Monoclinic Ga6PNAs3Sb from first principles

Ga6PNAs3Sb was derived from Ga6P2As3Sb (Pmm2; itself made from GaP by substitution) by replacing 50% of the P by N in an ordered pattern.

Method
We optimised the atoms and lattice with plane-wave r2SCAN in our DFT code, keeping the symmetry. For comparison we relaxed it with PBEsol (our DFT code) and the machine-learned potential PET-OMat-S.

Computing times, on virtual CPUs of a shared AMD EPYC server
Method | k-points | One run
r2SCAN (our DFT code) | 8×3×6 | 3.8 min on 1 CPU
r2SCAN (VASP) | 8×3×6 | not given
PBEsol (our DFT code) | 8×3×6 | 2.1 min on 1 CPU
TASK (VASP) | 8×3×6 | not given
r2SCAN+SOC (our DFT code) | 8×3×6 | 2.4 min on 4 CPUs
HSE06 (our DFT code) | 8×3×6 | 1.7 min on 8 CPUs
HSE12s (our DFT code) | 8×3×6 | 1.7 min on 8 CPUs
PET-OMat-S | n/a | under 1 s on 1 CPU
One run is the wall time to compute the 12-atom cell from scratch, at fixed geometry with those k-points, plus any analysis of its bands, orbitals and charges, which differs between methods.

The formation energy's elemental references include orthorhombic P.

Properties
Property | r2SCAN | PBEsol | PET-OMat-S
Formation energy (eV/atom) | −0.310 | −0.209 | −0.212
Volume per atom (Å³) | 20.97 | 20.80 | 21.79
Bulk modulus (GPa) | n/a | 74 | 64
Shear modulus (GPa) | n/a | 43 | 35
Debye temperature from elasticity (K) | n/a | 339 | 309

It has no band gap in r2SCAN. It has none in HSE06 or HSE12s either.

Stability
At 0 K, PBEsol finds no imaginary vibration at the zone centre. Its r2SCAN energy of mixing from Ga6P2As3Sb and Ga6N2As3Sb in the Pmm2 structure is +14 meV/atom.

Structure
The crystal is monoclinic (Pm). Its primitive cell in POSCAR format:
Ga6PNAs3Sb
1.0
3.9047 0 0
0 11.822 0
0 0 5.4523
N P Ga As Sb
1 1 6 3 1
Direct
0 0.8413 0.7648
0 0.1486 0.7478
0 0.3147 0.987
0.5 0.5047 0.4497
0 0.7093 0.9851
0.5 0.8379 0.5731
0 0.9761 0.9811
0.5 0.1575 0.5041
0.5 0.9872 0.2546
0.5 0.3237 0.245
0.5 0.6887 0.2548
0 0.5103 0.7529